Computed properties of Mg3ScAlSiO8 (Cm)

Mg3ScAlSiO8 was derived from Mg3Sc2SiO8 (Cm; itself made from InGaZnO4 by substitution) by replacing 50% of the Sc by Al in an ordered pattern.

VASP relaxed the cell in HSE06, with PBE PAW potentials (O, Mg, Al, Si, Sc_sv), a 520 eV cutoff, Gaussian smearing of 0.02 eV, 25% exact exchange screened at 0.2 1/Å, and energies, forces and stresses corrected to twice the k-points along each axis by r2SCAN's change. A copy was also relaxed with r2SCAN (VASP).

Computing times, on virtual CPUs of a shared Intel Xeon server
Method | k-points | One run
HSE06 (VASP) | 4×2×4 | 7.1 min on 16 CPUs
r2SCAN (VASP) | 7×4×7 | 4 min on 2 CPUs
TPSS (VASP) | 7×4×7 | 12 min on 1 CPU
SCAN+rVV10 (VASP) | 7×4×7 | 7.6 min on 1 CPU
RS-DDH (VASP) | 4×3×4 | 9.2 min on 16 CPUs
One run is the wall time to compute the 14-atom cell from scratch, at fixed geometry with those k-points, plus any analysis of its bands, orbitals and charges, which differs between methods. One run of RS-DDH (VASP) leaves out the run for its permittivity. Semilocal runs correct the energies, forces and stresses of HSE06 (VASP) for a coarse k-mesh, and a single run's time leaves them out.

The HSE06 k-mesh is coarse, which can put its gap about 0.1 eV off.

data_Mg3ScAlSiO8
_symmetry_space_group_name_H-M 'Cm'
_symmetry_Int_Tables_number 8
_cell_length_a 16.696
_cell_length_b 3.126
_cell_length_c 5.581
_cell_angle_alpha 90
_cell_angle_beta 96.06
_cell_angle_gamma 90
loop_
_atom_site_label
_atom_site_fract_x
_atom_site_fract_y
_atom_site_fract_z
O1 0.4483 0 0.1435
O2 0.0714 0 0.3403
O3 0.1858 0 0.0921
O4 0.2863 0 0.4399
O5 0.9475 0 0.6592
O6 0.5587 0 0.8734
O7 0.6754 0 0.5223
O8 0.7992 0 0.9278
Mg1 0.3267 0 0.1097
Mg2 0.8301 0 0.6173
Mg3 0.6789 0 0.8949
Si1 0.1786 0 0.3768
Al1 0.0037 0 0.9963
Sc1 0.5095 0 0.5066

Band gap (eV): HSE06 gives 5.02, r2SCAN gives 3.91
Formation energy (eV/atom): HSE06 gives −2.956, r2SCAN gives −3.105
Volume per atom (Å³): HSE06 gives 10.35, r2SCAN gives 10.34

In HSE06 the gap is nearly direct; the valence edge is mainly O p.

At 0 K, the machine-learned potential MACE-MPA-0+D3(BJ) finds no imaginary vibration in a supercell of 28 atoms. Its HSE06 energy of mixing from Mg3Sc2SiO8 and Mg3Al2SiO8 in the Cm structure is +27 meV/atom.